Tetragonal Ti6TaMoCu4 from first principles

Ti6TaMoCu4 was built from Ti3MoCu2 (P4/mmm) by replacing 50% of the Mo by Ta in an ordered pattern.

Method
Structure relaxed by PBEsol in a DFT program. Relaxed separately: the hybrid HSE06, the machine-learned potential PET-OMat-S and r2SCAN.

Computing times, on virtual CPUs of a shared AMD EPYC server
Method | k-points | One run
PBEsol | 7×7×7 | 41 s on 1 CPU
r2SCAN | 7×7×7 | 44 s on 1 CPU
HSE06 | 7×7×7 | 61 s on 12 CPUs
HSEsol | 7×7×7 | 61 s on 12 CPUs
PET-OMat-S | n/a | under 1 s on 1 CPU
One run is the wall time to compute the 12-atom cell from scratch, at fixed geometry with those k-points, plus any analysis of its bands, orbitals and charges, which differs between methods.

HSE06 tends to make a metal's bands too wide and its moments too large, so a GGA is often nearer to measurement. The density of states is a broadened average over interpolated bands, and can be 20% or more from the value at the Fermi level itself.

Structure
data_Ti6TaMoCu4
_symmetry_space_group_name_H-M 'I4/mmm'
_symmetry_Int_Tables_number 139
_cell_length_a 4.449
_cell_length_b 4.449
_cell_length_c 17.85
_cell_angle_alpha 90
_cell_angle_beta 90
_cell_angle_gamma 90
loop_
_atom_site_label
_atom_site_fract_x
_atom_site_fract_y
_atom_site_fract_z
Ti1 0 0.5 0.25
Ti2 0 0.5 0.0849
Cu1 0 0 0.3294
Cu2 0 0 0.171
Ta1 0 0 0.5
Mo1 0 0 0

Properties
Property | Method and value
Formation energy (eV/atom) | PBEsol gives −0.045, HSE06 gives 0.047, PET-OMat-S gives −0.046, r2SCAN gives −0.028
Volume per atom (Å³) | PBEsol gives 14.72, HSE06 gives 15.26, PET-OMat-S gives 15.31, r2SCAN gives 15.09
Density of states within 0.4 eV of E_F (states/eV per atom) | PBEsol gives 1.23, HSE06 gives 0.95, r2SCAN gives 1.21

It has no band gap in PBEsol, and the states at the Fermi level are mainly Ti d. It has none in HSE06 or HSEsol either.

Stability
At 0 K, PBEsol finds it unstable, with imaginary vibration at the zone centre (down to 59i cm⁻¹).